Pd2AuSn (Fm-3m)

Pd2AuSn was derived from Pd2AgSn (Fm-3m) by replacing Ag by Au.

How was it computed?
Our DFT code relaxed the cell in r2SCAN, with our DFT code's soft PAW datasets, plane waves to 500 eV, Gaussian smearing of 0.1 eV. A copy was also relaxed with the hybrid HSE06 (our DFT code), PBEsol (our DFT code) and the machine-learned potential MACE-MPA-0.

Computing times, on virtual CPUs of a shared AMD EPYC server
Method | k-points | One run
r2SCAN (our DFT code) | 11×11×11 | 25 s on 1 CPU
r2SCAN (VASP) | 11×11×11 | not given
PBEsol (our DFT code) | 11×11×11 | 12 s on 1 CPU
v2-sregTM (VASP) | 11×11×11 | not given
r2SCAN+rVV10 (our DFT code) | 11×11×11 | 12 s on 1 CPU
HSE06 (our DFT code) | 9×9×9 | 29 s on 6 CPUs
MACE-MPA-0 | n/a | under 1 s on 1 CPU
One run is the wall time to compute the 4-atom cell from scratch, at fixed geometry with those k-points, plus any analysis of its bands, orbitals and charges, which differs between methods.

A machine-learned potential finds that this structure, once disturbed, distorts and gains at least 9 meV per atom. The Fermi velocity is from interpolated bands, which at times puts it 10 to 20% too low. HSE06 tends to make a metal's bands too wide and its moments too large, so a GGA is often nearer to measurement. The density of states is a broadened average over interpolated bands, and can be 20% or more from the value at the Fermi level itself.

What does the calculation predict?
Formation energy (eV/atom): r2SCAN gives −0.371, HSE06 gives −0.520, PBEsol gives −0.407, MACE-MPA-0 gives −0.384
Volume per atom (Å³): r2SCAN gives 16.83, HSE06 gives 16.77, PBEsol gives 16.46, MACE-MPA-0 gives 17.41
Density of states at E_F (states/eV per atom): r2SCAN gives 0.37, HSE06 gives 0.31, PBEsol gives 0.39
Highest phonon at Γ (cm⁻¹): PBEsol gives 162, MACE-MPA-0 gives 132
Mean Fermi velocity (10⁵ m/s): r2SCAN gives 10.0, HSE06 gives 12.0, PBEsol gives 9.3

It has no band gap in r2SCAN. It has none in HSE06 either.

What is known of its stability?
At 0 K, PBEsol finds almost no stiffness against one strain.

Where are the atoms?
The crystal is cubic (Fm-3m). Its primitive cell in fractional coordinates:
a, b, c = 4.566, 4.566, 4.566 Å; α, β, γ = 60°, 60°, 60°
Pd 0.25 0.25 0.25
Pd 0.75 0.75 0.75
Au 0 0 0
Sn 0.5 0.5 0.5